Relaxed structures: LuNbO4

Biaxial strain was applied to LuNbO4 in the (001) plane. Positive strain is tensile. The atoms and the rest of the lattice relaxed, so that the only stress is the imposed one.

LuNbO4 (C2/c), relaxed in optB86b-vdW (VASP):
{"group": "C2/c", "cell": {"a": 6.986, "b": 10.84, "c": 5.053, "beta": 131.77}, "sites": [["Lu", "4e", 0, 0.1288, 0.25], ["Nb", "4e", 0, 0.3925, 0.75], ["O", "8f", 0.1629, 0.2878, 0.661], ["O", "8f", 0.2497, 0.4681, 0.211]]}

LuNbO4 (C2/c), +1.5% biaxial strain in the (001) plane, relaxed in PBEsol (GPAW):
{"group": "C2/c", "cell": {"a": 7.045, "b": 10.938, "c": 5.031, "beta": 132.82}, "sites": [["Lu", "4e", 0, 0.1278, 0.25], ["Nb", "4e", 0, 0.3883, 0.75], ["O", "8f", 0.1658, 0.2891, 0.6639], ["O", "8f", 0.2488, 0.0327, 0.7963]]}

LuNbO4 (C2/c), +3% biaxial strain in the (001) plane, relaxed in PBEsol (GPAW):
{"group": "C2/c", "cell": {"a": 7.15, "b": 11.1, "c": 5.061, "beta": 134.36}, "sites": [["Lu", "4e", 0, 0.126, 0.75], ["Nb", "4e", 0, 0.3796, 0.25], ["O", "8f", 0.1746, 0.2881, 0.1707], ["O", "8f", 0.246, 0.0354, 0.309]]}

LuNbO4 (C2/c), +4.5% biaxial strain in the (001) plane, relaxed in PBEsol (GPAW):
{"group": "C2/c", "cell": {"a": 6.999, "b": 11.261, "c": 4.977, "beta": 133.19}, "sites": [["Lu", "4e", 0, 0.372, 0.25], ["Nb", "4e", 0, 0.1122, 0.75], ["O", "8f", 0.1676, 0.2084, 0.6644], ["O", "8f", 0.2468, 0.4661, 0.7945]]}

LuNbO4 (C2/c), +4.5% biaxial strain in the (001) plane, relaxed in optB86b-vdW (VASP):
{"group": "C2/c", "cell": {"a": 7.048, "b": 11.328, "c": 5.01, "beta": 133.19}, "sites": [["Lu", "4e", 0, 0.3719, 0.25], ["Nb", "4e", 0, 0.1123, 0.75], ["O", "8f", 0.1679, 0.2088, 0.6637], ["O", "8f", 0.2459, 0.4661, 0.7935]]}

LuNbO4 (C2/c), +4.5% biaxial strain in the (001) plane, other dimensions held, relaxed in PBEsol (GPAW):
{"group": "C2/c", "cell": {"a": 7.254, "b": 11.261, "c": 5.121, "beta": 133.02}, "sites": [["Lu", "4e", 0, 0.1264, 0.25], ["Nb", "4e", 0, 0.3852, 0.75], ["O", "8f", 0.1631, 0.2927, 0.6588], ["O", "8f", 0.2462, 0.0368, 0.807]]}
